Computed properties of Y2MnCuSi4 (Amm2)

This crystal was modelled from La2NiCuSi4 (Amm2) by replacing Ni by Mn, then replacing La by Y.

How was it computed?
The geometry is from PBEsol (VASP, 500 eV cutoff) under symmetry constraints. Single-point runs followed with r2SCAN (GPAW) and MS-B86bl (VASP). Values from the machine-learned potential PET-OMat-S follow a separate relaxation.

Computing times, on virtual CPUs of a shared Intel Xeon server
Method | k-points | One run
PBEsol (VASP) | 9×9×9 | not given
r2SCAN (GPAW) | 9×9×9 | 24 min on 8 CPUs
MS-B86bl (VASP) | 9×9×9 | not given
PET-OMat-S | n/a | under 1 s on 1 CPU
PBEsol+DMFT (w2dynamics) | 10×10×10 | not given
One run is the wall time to compute the 8-atom cell from scratch, at fixed geometry with those k-points, plus any analysis of its bands, orbitals and charges, which differs between methods. DMFT's k-points and times are for primitive cells, which can have fewer atoms, and one run covers its bands and all the iterations of its loop.

The formation energy's elemental references include antiferromagnetic fcc Mn. MS-B86bl is a meta-GGA “made simple”, meant for molecules on metals. The density of states is a broadened average over interpolated bands, and can be 20% or more from the value at the Fermi level itself. The spins were started parallel, and another order may lie lower.

Where are the atoms?
The crystal is orthorhombic (Amm2). Its primitive cell in POSCAR format:
Y2MnCuSi4
1.0
-3.8824 0 0
0 -4.0175 0
0 2.0088 8.4733
Si Mn Cu Y
4 1 1 2
Direct
0 0.3549 0.7098
0 0.6503 0.3006
0.5 0.5712 0.1425
0.5 0.8598 0.7196
0 0.7859 0.5718
0.5 0.4388 0.8776
0 0.999 0.9979
0.5 0.2083 0.4167

What does the calculation predict?
Property | Method and value
Formation energy (eV/atom) | PBEsol gives −0.618, PET-OMat-S gives −0.559
Spin moment per atom (μB) | PBEsol gives 0.20, r2SCAN gives 0.32, MS-B86bl gives 0.29
Volume per atom (Å³) | PBEsol gives 16.52, PET-OMat-S gives 17.03
Bulk modulus (GPa) | PET-OMat-S gives 102
Density of states at E_F (states/eV per atom) | PBEsol gives 0.63, r2SCAN gives 0.41, MS-B86bl gives 0.46

It has no band gap in PBEsol. Dynamical mean-field theory (PBEsol+DMFT in w2dynamics; U = 6 eV and J = 0.76 eV on Mn d) describes the paramagnet at 600 K. Such results depend on U and J. The paramagnet is a metal whose quasiparticles are damped, so its mass enhancement is rough. It has a mass enhancement of 1.9 and unscreened d moments of up to 1.3 μB.

What is known of its stability?
At 0 K, PET-OMat-S finds no imaginary vibration in a supercell of 32 atoms.